Computed properties of Zr4CuGa (P4/mcc)

The starting structure is a calculated one from the Alexandria database (agm003744985).

The geometry is from r2SCAN (our DFT code, 500 eV cutoff) under symmetry constraints. Single-point runs followed with the hybrid HSE06 (our DFT code). Values from PBEsol (our DFT code) and the machine-learned potential MACE-MPA-0 follow a separate relaxation.

Computing times, on virtual CPUs of a shared AMD EPYC server
Method | k-points | One run
r2SCAN (our DFT code) | 5×5×7 | 57 s on 1 CPU
r2SCAN (GPAW) | 5×5×7 | not given
PBEsol (our DFT code) | 5×5×7 | 30 s on 1 CPU
r2SCAN+rVV10 (our DFT code) | 5×5×7 | 42 s on 1 CPU
HSE06 (our DFT code) | 5×5×7 | 40 s on 8 CPUs
HSEsol (our DFT code) | 5×5×7 | 45 s on 8 CPUs
MACE-MPA-0 | n/a | under 1 s on 1 CPU
One run is the wall time to compute the 12-atom cell from scratch, at fixed geometry with those k-points, plus any analysis of its bands, orbitals and charges, which differs between methods.

HSE06 tends to make a metal's bands too wide and its moments too large, so a GGA is often nearer to measurement. The density of states is a broadened average over interpolated bands, and can be 20% or more from the value at the Fermi level itself.

Formation energy (eV/atom): r2SCAN gives −0.306, PBEsol gives −0.299, MACE-MPA-0 gives −0.277
Volume per atom (Å³): r2SCAN gives 19.77, PBEsol gives 19.05, MACE-MPA-0 gives 19.93
Bulk modulus (GPa): PBEsol gives 115, MACE-MPA-0 gives 94
Density of states within 0.4 eV of E_F (states/eV per atom): r2SCAN gives 1.14, HSE06 gives 0.95, PBEsol gives 1.17
Shear modulus (GPa): PBEsol gives 25, MACE-MPA-0 gives 26
Debye temperature from elasticity (K): PBEsol gives 235, MACE-MPA-0 gives 242
Highest phonon at Γ (cm⁻¹): PBEsol gives 259, MACE-MPA-0 gives 181

It has no band gap in r2SCAN, and the states at the Fermi level are mainly Zr d. It has none in HSE06 or HSEsol either.

At 0 K, PBEsol finds no imaginary vibration at the zone centre.

data_Zr4CuGa
_symmetry_space_group_name_H-M 'P4/mcc'
_symmetry_Int_Tables_number 124
_cell_length_a 6.72
_cell_length_b 6.72
_cell_length_c 5.252
_cell_angle_alpha 90
_cell_angle_beta 90
_cell_angle_gamma 90
loop_
_atom_site_label
_atom_site_fract_x
_atom_site_fract_y
_atom_site_fract_z
Cu1 0 0 0.25
Ga1 0.5 0.5 0.25
Zr1 0.1524 0.3421 0